Crystal record: ErCo4Si (P-6m2)

This crystal was derived from YCo4Si (P-6m2) by replacing Y by Er.

We optimised the atoms and lattice with plane-wave PBE in VASP, keeping the symmetry. For comparison we relaxed it with the machine-learned potential MACE-MPA-0.

Computing times, on virtual CPUs of a shared server
Method | k-points | One run
PBE (VASP) | 8×8×10 | 94 s on 8 CPUs
MACE-MPA-0 | n/a | under 1 s on 1 CPU
One run is the wall time to compute the 6-atom cell from scratch, at fixed geometry with those k-points, plus any analysis of its bands, orbitals and charges, which differs between methods.

The density of states is a broadened average over interpolated bands, and can be 20% or more from the value at the Fermi level itself. PBE: Without U the 4f levels lie too near the Fermi level. The spins were started parallel, and another order may lie lower.

Property | PBE | MACE-MPA-0
Formation energy (eV/atom) | −0.327 | −0.380
Spin moment per atom (μB) | 1.15 | n/a
Volume per atom (Å³) | 13.65 | 13.64
Bulk modulus (GPa) | n/a | 159
Density of states at E_F (states/eV per atom) | 1.75 | n/a

It has no band gap in PBE, and the states at the Fermi level are mainly Co d and Er f.

At 0 K, MACE-MPA-0 finds it unstable, with imaginary vibration in a supercell of 48 atoms (down to 62i cm⁻¹).

data_ErCo4Si
_symmetry_space_group_name_H-M 'P-6m2'
_symmetry_Int_Tables_number 187
_cell_length_a 5.031
_cell_length_b 5.031
_cell_length_c 3.735
_cell_angle_alpha 90
_cell_angle_beta 90
_cell_angle_gamma 120
loop_
_atom_site_label
_atom_site_fract_x
_atom_site_fract_y
_atom_site_fract_z
Si1 0 0 0
Co1 0.3333 0.6667 0
Co2 0.1665 0.3331 0.5
Er1 0.6667 0.3333 0